Cubic Sc4NiPd3Sb4 from first principles

Sc4NiPd3Sb4 was modelled from ScNiSb (F-43m) by replacing 75% of the Ni by Pd in an ordered pattern.

The geometry is from PBEsol (VASP, 450 eV cutoff) under symmetry constraints. Values from the machine-learned potential PET-OMAD-S and LDA (GPAW) follow a separate relaxation.

Computing times, on virtual CPUs of a shared Intel Xeon server
Method | k-points | One run
PBEsol (VASP) | 5×5×5 | not given
LDA (GPAW) | 5×5×5 | 8.1 min on 6 CPUs
PET-OMAD-S | n/a | under 1 s on 1 CPU
One run is the wall time to compute the 12-atom cell from scratch, at fixed geometry with those k-points, plus any analysis of its bands, orbitals and charges, which differs between methods.

The properties listed below are for a state with no moment on Ni. The thermal expansion is from quasi-harmonic theory to first order, for the perfect crystal. Against 85 measured crystals, PBEsol's mean coefficient was typically 8% off in insulators and 12% in metals, mostly too low, and one time in ten a quarter off or more. The phonons were computed in supercells, with k-meshes of their own. The learned potential's expansion is only a rough guide: typically 10% off PBEsol's, and at times a third or more.

Method | Band gap (eV) | Formation energy (eV/atom) | Volume per atom (Å³) | Mean linear thermal expansion coefficient at 300 K (10⁻⁶/K)
PBEsol | 0.16 | −1.035 | 20.19 | 9.64
PET-OMAD-S | n/a | n/a | 20.18 | 10.29
LDA | 0.18 | −1.081 | 19.54 | n/a

The PBEsol gap is so narrow that the bands may be crossed or inverted.

At 0 K, PBEsol finds no imaginary vibration at the zone centre. Its PBEsol energy of mixing from ScNiSb and ScPdSb in the F-43m structure is +6 meV/atom.

The crystal is cubic (P-43m). Its primitive cell in extended XYZ format, in Å:
12
Lattice="0 0 6.2341 6.2341 0 0 0 6.2341 0" pbc="T T T"
Sc 3.091 3.143 3.143
Sc 0.026 6.208 3.143
Sc 3.091 6.208 6.208
Sc 0.026 3.143 6.208
Pd 1.559 1.559 1.559
Pd 4.676 4.676 1.559
Pd 4.676 1.559 4.676
Ni 1.559 4.676 4.676
Sb 0.035 6.199 6.199
Sb 3.082 3.152 6.199
Sb 0.035 3.152 3.152
Sb 3.082 6.199 3.152